Computed properties of TaRu6Ga5 (Cmmm)

The starting structure is a calculated one from the Alexandria database (agm006073584).

VASP relaxed the cell in r2SCAN, with PBE PAW potentials (Ga_d, Ru_pv, Ta_pv), a 450 eV cutoff, Gaussian smearing of 0.1 eV. A copy was also relaxed with the machine-learned potential PET-MAD-S 1.6.

Computing times, on virtual CPUs of a shared Intel Xeon server
Method | k-points | One run
r2SCAN (VASP) | 8×8×5 | not given
r2SCAN (GPAW) | 8×8×5 | 9.2 min on 8 CPUs
rMS-RPBEl (VASP) | 8×8×5 | not given
PET-MAD-S 1.6 | n/a | under 1 s on 1 CPU
One run is the wall time to compute the 12-atom cell from scratch, at fixed geometry with those k-points, plus any analysis of its bands, orbitals and charges, which differs between methods.

The density of states is a broadened average over interpolated bands, and can be 20% or more from the value at the Fermi level itself.

Method | Formation energy (eV/atom) | Volume per atom (Å³) | Bulk modulus (GPa) | Density of states within 0.4 eV of E_F (states/eV per atom)
r2SCAN | −0.456 | 13.86 | n/a | 0.62
PET-MAD-S 1.6 | −0.439 | 13.89 | 189 | n/a

It has no band gap in r2SCAN, and the states at the Fermi level are mainly Ru d.

At 0 K, PET-MAD-S 1.6 finds no imaginary vibration at the zone centre.

The crystal is orthorhombic (Cmmm). Its primitive cell in extended XYZ format, in Å:
12
Lattice="2.1459 -6.3989 0 2.1459 6.3989 0 0 0 6.0564" pbc="T T T"
Ga 0 0 3.028
Ga 2.146 -2.092 0
Ga 2.146 2.092 0
Ga 2.146 -2.107 3.028
Ga 2.146 2.107 3.028
Ru 2.146 0 1.561
Ru 2.146 0 4.495
Ru 2.146 -4.219 1.525
Ru 2.146 4.219 4.531
Ru 2.146 4.219 1.525
Ru 2.146 -4.219 4.531
Ta 0 0 0